Orthorhombic VGe3O8 from first principles

This crystal was modelled from GeO2 (Pnnm) by replacing 25% of the Ge by V in an ordered pattern.

How was it computed?
r2SCAN: meta-GGA DFT (VASP), gave the structure
HSE06: hybrid DFT (VASP), at the r2SCAN geometry
PBEsol: plane-wave DFT (VASP), relaxed for itself

Computing times, on virtual CPUs of a shared Intel Xeon server
Method | k-points | One run
r2SCAN (VASP) | 7×7×7 | not given
PBEsol (VASP) | 7×7×7 | not given
HSE06 (VASP) | 4×4×4 | not given
HSE06+BSE (VASP) | 6×6×6 | not given
PBEsol+DMFT (w2dynamics) | 8×8×8 | 17 min on 8 CPUs
One run is the wall time to compute the 12-atom cell from scratch, at fixed geometry with those k-points, plus any analysis of its bands, orbitals and charges, which differs between methods. The time of a method with +BSE in its name includes its semilocal bands and screening, but not the run whose gap it borrows. DMFT's k-points and times are for primitive cells, which can have fewer atoms, and one run covers its bands and all the iterations of its loop.

Optical values are for the mean permittivity over polarisations, from direct transitions, broadened by 0.1 eV or more, and lack excitons, local fields and phonons. They have a k-mesh of their own (10×10×10), which can leave them a few per cent off. For HSE06 they come from the transitions of r2SCAN, all moved by the difference between the direct gaps, which can jump by a few tenths of an eV where that gap changes its k-point or its bands. The onset of absorption is not the band gap. In tests on known crystals, it was typically 23% too low in PBEsol and 8% too low in r2SCAN, but 9% too high with the hybrid HSE06. Where d or f shells are partly filled, semilocal DFT can put their empty levels several eV too low, or make an insulator a metal, and the spectrum is then far off. In tests on transparent crystals, the index at 589 nm was typically 11% too high in PBEsol and 6% too high in r2SCAN, and 3 or 4% off with the hybrid HSE06. The spins were started parallel, and another order may lie lower.

Where are the atoms?
The crystal is orthorhombic (Immm). Its primitive cell in fractional coordinates:
a, b, c = 5.291, 5.291, 5.291 Å; α, β, γ = 72.59°, 113.22°, 72.14°
O 0 0.3046 0.6954
O 0.5 0.3065 0.1935
O 0 0.6954 0.3046
O 0.5 0.6935 0.8065
O 0.5488 0.1961 0.745
O 0.0589 0.1961 0.255
O 0.9411 0.8039 0.745
O 0.4512 0.8039 0.255
V 0 0 0
Ge 0.5 0 0.5
Ge 0.2501 0.5 0.7501
Ge 0.7499 0.5 0.2499

What does the calculation predict?
Band gap (eV): r2SCAN gives 1.11, HSE06 gives 3.10, PBEsol gives 0.44
Formation energy (eV/atom): r2SCAN gives −2.064, PBEsol gives −1.944
Spin moment per atom (μB): r2SCAN gives 0.08, HSE06 gives 0.08, PBEsol gives 0.08
Volume per atom (Å³): r2SCAN gives 9.47, PBEsol gives 9.51
Onset of strong absorption (10 per μm), in eV: r2SCAN gives 2.78, HSE06 gives 4.89, PBEsol gives 2.52
Reflectance at 589 nm (%): r2SCAN gives 17.4, HSE06 gives 12.4, PBEsol gives 21.7

In r2SCAN the valence edge is mainly V d; the conduction edge is mainly V d. Dynamical mean-field theory (PBEsol+DMFT in w2dynamics; U = 5.8 eV and J = 0.64 eV on V d; a static U of 8 eV on O p) describes the paramagnet at 600 K. Such results depend on U and J, and a gap is typically 0.6 eV off. The paramagnet is an insulator, whose states are 86% V d just below the gap and 85% just above. It has a gap of about 0.6 eV and unscreened d moments of up to 1.0 μB. Excitons were added by the Bethe-Salpeter equation (HSE06+BSE, in VASP), on r2SCAN bands moved rigidly to the gap of HSE06. A supercell's folded zone can make an indirect gap and its exciton count as direct. In tests, such excitons' binding energies lay 10 to 90% above those of published calculations. The ions are held still. In a polar crystal their screening weakens the real binding, at times severalfold if it is well under 1 eV. In a magnet the binding energy is rough, and excitons that flip a spin are left out. HSE06's gap is often 1 to 3 eV too narrow in a wide-gap crystal, and about 1 eV in a thin film, which puts the excitons too low by as much, and an index up to 15% too high. In HSE06+BSE, the lowest direct exciton's binding energy is 2.36 eV and the lowest bright exciton's energy is 2.70 eV. The binding energy counts from the smallest direct gap, and that exciton is dark or weak.